Relaxed structures: Hf2Mn3Ga

In Hf2Mn3Ga, one Hf atom in 8 was replaced by Sc or Zr. All runs used one cell of 24 atoms, in which the atoms and the lattice relaxed.

Hf2Mn3Ga (R-3m), relaxed in SOGGA (VASP):
{"group": "R-3m", "cell": {"a": 4.844, "c": 12.35}, "sites": [["Ga", "3a", 0, 0, 0], ["Hf", "6c", 0, 0, 0.3803], ["Mn", "9d", 0, 0.5, 0.5]]}

Hf2Mn3Ga (R-3m), relaxed in r2SCAN+SOC (our DFT code):
{"group": "R-3m", "cell": {"a": 4.877, "c": 12.485}, "sites": [["Ga", "3a", 0, 0, 0], ["Hf", "6c", 0, 0, 0.3811], ["Mn", "9d", 0, 0.5, 0.5]]}

Hf2Mn3Ga (R-3m), relaxed in HSE06 (our DFT code):
{"group": "R-3m", "cell": {"a": 4.838, "c": 12.835}, "sites": [["Ga", "3a", 0, 0, 0], ["Hf", "6c", 0, 0, 0.3872], ["Mn", "9d", 0, 0.5, 0.5]]}

Hf2Mn3Ga (R-3m), relaxed in HSE12s (our DFT code):
{"group": "R-3m", "cell": {"a": 4.826, "c": 13.237}, "sites": [["Ga", "3a", 0, 0, 0], ["Hf", "6c", 0, 0, 0.3912], ["Mn", "9d", 0, 0.5, 0.5]]}

Sc substituting for Hf in Hf2Mn3Ga (R-3m), 1 in 8, relaxed in r2SCAN (our DFT code):
{"group": "R3m", "cell": {"a": 9.754, "c": 12.499}, "sites": [["Ga", "3a", 0, 0, 0.0001], ["Ga", "9b", 0.167, 0.3339, 0.3327], ["Hf", "3a", 0, 0, 0.3838], ["Hf", "9b", 0.0004, 0.5002, 0.381], ["Hf", "9b", 0.1671, 0.3341, 0.9521], ["Mn", "9b", 0.083, 0.166, 0.1665], ["Mn", "9b", 0.1665, 0.0833, 0.8341], ["Mn", "18c", 0.0001, 0.2505, 0.4995], ["Sc", "3a", 0, 0, 0.6204]]}

Sc substituting for Hf in Hf2Mn3Ga (R-3m), 1 in 8, relaxed in PBEsol (our DFT code):
{"group": "R3m", "cell": {"a": 9.7, "c": 12.406}, "sites": [["Ga", "3a", 0, 0, 0.0001], ["Ga", "9b", 0.1672, 0.3343, 0.3326], ["Hf", "3a", 0, 0, 0.3828], ["Hf", "9b", 0.0003, 0.5002, 0.3803], ["Hf", "9b", 0.1671, 0.3341, 0.9529], ["Mn", "9b", 0.083, 0.166, 0.1666], ["Mn", "9b", 0.1666, 0.0833, 0.8341], ["Mn", "18c", 0.0003, 0.2504, 0.4994], ["Sc", "3a", 0, 0, 0.6211]]}

Sc substituting for Hf in Hf2Mn3Ga (R-3m), 1 in 8, relaxed in SOGGA (VASP):
{"group": "R3m", "cell": {"a": 9.682, "c": 12.361}, "sites": [["Ga", "3a", 0, 0, 0.0001], ["Ga", "9b", 0.1671, 0.3342, 0.3326], ["Hf", "3a", 0, 0, 0.3826], ["Hf", "9b", 0.0003, 0.5002, 0.3802], ["Hf", "9b", 0.167, 0.3341, 0.953], ["Mn", "9b", 0.083, 0.166, 0.1666], ["Mn", "9b", 0.1667, 0.0833, 0.8341], ["Mn", "18c", 0.0002, 0.2505, 0.4994], ["Sc", "3a", 0, 0, 0.6212]]}

Sc substituting for Hf in Hf2Mn3Ga (R-3m), 1 in 8, relaxed in r2SCAN+SOC (our DFT code):
{"group": "R3m", "cell": {"a": 9.75, "c": 12.492}, "sites": [["Ga", "3a", 0, 0, 0.0001], ["Ga", "9b", 0.1669, 0.3339, 0.3327], ["Hf", "3a", 0, 0, 0.3836], ["Hf", "9b", 0.0005, 0.5002, 0.3809], ["Hf", "9b", 0.1671, 0.3342, 0.9522], ["Mn", "9b", 0.083, 0.166, 0.1665], ["Mn", "9b", 0.1665, 0.0833, 0.8341], ["Mn", "18c", 0.0001, 0.2505, 0.4994], ["Sc", "3a", 0, 0, 0.6205]]}

Sc substituting for Hf in Hf2Mn3Ga (R-3m), 1 in 8, relaxed in HSE06 (our DFT code):
{"group": "R3m", "cell": {"a": 9.673, "c": 12.834}, "sites": [["Ga", "3a", 0, 0, 0.9999], ["Ga", "9b", 0.0004, 0.5002, 0.9995], ["Hf", "3a", 0, 0, 0.3907], ["Hf", "9b", 0.0009, 0.5004, 0.3867], ["Hf", "9b", 0.1672, 0.3345, 0.9461], ["Mn", "9b", 0.0831, 0.1662, 0.1662], ["Mn", "9b", 0.1662, 0.0831, 0.8335], ["Mn", "18c", 0.0001, 0.251, 0.4998], ["Sc", "3a", 0, 0, 0.6149]]}

Sc substituting for Hf in Hf2Mn3Ga (R-3m), 1 in 8, relaxed in HSE12s (our DFT code):
{"group": "R3m", "cell": {"a": 9.656, "c": 13.239}, "sites": [["Ga", "3a", 0, 0, 0.9999], ["Ga", "9b", 0.0009, 0.5004, 0.9996], ["Hf", "3a", 0, 0, 0.3946], ["Hf", "9b", 0.1668, 0.3335, 0.7243], ["Hf", "9b", 0.1672, 0.3344, 0.942], ["Mn", "9b", 0.0832, 0.1664, 0.1665], ["Mn", "9b", 0.1662, 0.0831, 0.8329], ["Mn", "18c", 0.0824, 0.4156, 0.1664], ["Sc", "3a", 0, 0, 0.611]]}

Zr substituting for Hf in Hf2Mn3Ga (R-3m), 1 in 8, relaxed in r2SCAN (our DFT code):
{"group": "R3m", "cell": {"a": 9.764, "c": 12.51}, "sites": [["Ga", "3a", 0, 0, 0.0001], ["Ga", "9b", 0.0007, 0.5004, 0], ["Hf", "3a", 0, 0, 0.3812], ["Hf", "9b", 0.0001, 0.5, 0.6189], ["Hf", "9b", 0.1667, 0.3334, 0.7147], ["Mn", "9b", 0.0835, 0.1669, 0.1666], ["Mn", "9b", 0.1676, 0.0838, 0.834], ["Mn", "18c", 0.0822, 0.4153, 0.1663], ["Zr", "3a", 0, 0, 0.6184]]}

Zr substituting for Hf in Hf2Mn3Ga (R-3m), 1 in 8, relaxed in PBEsol (our DFT code):
{"group": "R3m", "cell": {"a": 9.713, "c": 12.411}, "sites": [["Ga", "3a", 0, 0, 0.0001], ["Ga", "9b", 0.0005, 0.5003, 0], ["Hf", "3a", 0, 0, 0.3805], ["Hf", "9b", 0, 0.5, 0.6197], ["Hf", "9b", 0, 0.5, 0.3805], ["Mn", "9b", 0.0834, 0.1669, 0.1666], ["Mn", "9b", 0.1675, 0.0838, 0.8339], ["Mn", "18c", 0.0822, 0.4153, 0.1664], ["Zr", "3a", 0, 0, 0.6194]]}

Zr substituting for Hf in Hf2Mn3Ga (R-3m), 1 in 8, relaxed in SOGGA (VASP):
{"group": "R3m", "cell": {"a": 9.695, "c": 12.366}, "sites": [["Ga", "3a", 0, 0, 0], ["Ga", "9b", 0.0006, 0.5003, 0], ["Hf", "3a", 0, 0, 0.3804], ["Hf", "9b", 0, 0.5, 0.6198], ["Hf", "9b", 0.0001, 0.5, 0.3804], ["Mn", "9b", 0.0834, 0.1668, 0.1666], ["Mn", "9b", 0.1675, 0.0838, 0.8339], ["Mn", "18c", 0.0821, 0.4153, 0.1663], ["Zr", "3a", 0, 0, 0.6195]]}

Zr substituting for Hf in Hf2Mn3Ga (R-3m), 1 in 8, relaxed in r2SCAN+SOC (our DFT code):
{"group": "R3m", "cell": {"a": 9.759, "c": 12.506}, "sites": [["Ga", "3a", 0, 0, 0.0001], ["Ga", "9b", 0.0008, 0.5004, 0], ["Hf", "3a", 0, 0, 0.3811], ["Hf", "9b", 0, 0.5, 0.619], ["Hf", "9b", 0.1667, 0.3334, 0.7146], ["Mn", "9b", 0.0835, 0.1669, 0.1665], ["Mn", "9b", 0.1676, 0.0838, 0.834], ["Mn", "18c", 0.0821, 0.4153, 0.1663], ["Zr", "3a", 0, 0, 0.6185]]}

Zr substituting for Hf in Hf2Mn3Ga (R-3m), 1 in 8, relaxed in HSE06 (our DFT code):
{"group": "R3m", "cell": {"a": 9.679, "c": 12.855}, "sites": [["Ga", "3a", 0, 0, 0.0002], ["Ga", "9b", 0.0006, 0.5003, 0.9999], ["Hf", "3a", 0, 0, 0.3871], ["Hf", "9b", 0.0001, 0.5001, 0.3875], ["Hf", "9b", 0.0002, 0.5001, 0.6129], ["Mn", "9b", 0.0834, 0.1668, 0.1667], ["Mn", "9b", 0.1672, 0.0836, 0.8338], ["Mn", "18c", 0.0827, 0.416, 0.1663], ["Zr", "3a", 0, 0, 0.6126]]}

Zr substituting for Hf in Hf2Mn3Ga (R-3m), 1 in 8, relaxed in HSE12s (our DFT code):
{"group": "R3m", "cell": {"a": 9.654, "c": 13.265}, "sites": [["Ga", "3a", 0, 0, 0.0004], ["Ga", "9b", 0.0007, 0.5003, 0], ["Hf", "3a", 0, 0, 0.3909], ["Hf", "9b", 0.0001, 0.5, 0.3916], ["Hf", "9b", 0.0005, 0.5002, 0.6086], ["Mn", "9b", 0.0835, 0.1669, 0.1667], ["Mn", "9b", 0.1671, 0.0836, 0.8337], ["Mn", "18c", 0.0828, 0.416, 0.1663], ["Zr", "3a", 0, 0, 0.6088]]}
